Relaxed structures: Ni2B

In Ni2B, every Ni atom was replaced by Cr or Mn. Each began in the structure of Ni2B, and the atoms and the lattice relaxed within its symmetry.

Ni2B (I4/mcm), relaxed in PBEsol (VASP):
{"group": "I4/mcm", "cell": {"a": 4.92, "c": 4.208}, "sites": [["B", "4a", 0, 0, 0.25], ["Ni", "8h", 0.1687, 0.3313, 0.5]]}

Mn2B (I4/mcm), relaxed in LDA (ABINIT):
{"group": "I4/mcm", "cell": {"a": 4.972, "c": 4.03}, "sites": [["B", "4a", 0, 0, 0.25], ["Mn", "8h", 0.1582, 0.3418, 0]]}

Mn2B (I4/mcm), held on the lattice of Ni2B, relaxed in PBEsol (VASP):
{"group": "I4/mcm", "cell": {"a": 4.92, "c": 4.208}, "sites": [["B", "4a", 0, 0, 0.25], ["Mn", "8h", 0.1619, 0.3381, 0.5]]}

Mn2B (I4/mcm), held on the lattice of Ni2B, relaxed in LDA (ABINIT):
{"group": "I4/mcm", "cell": {"a": 4.872, "c": 4.171}, "sites": [["B", "4a", 0, 0, 0.25], ["Mn", "8h", 0.1617, 0.3383, 0.5]]}
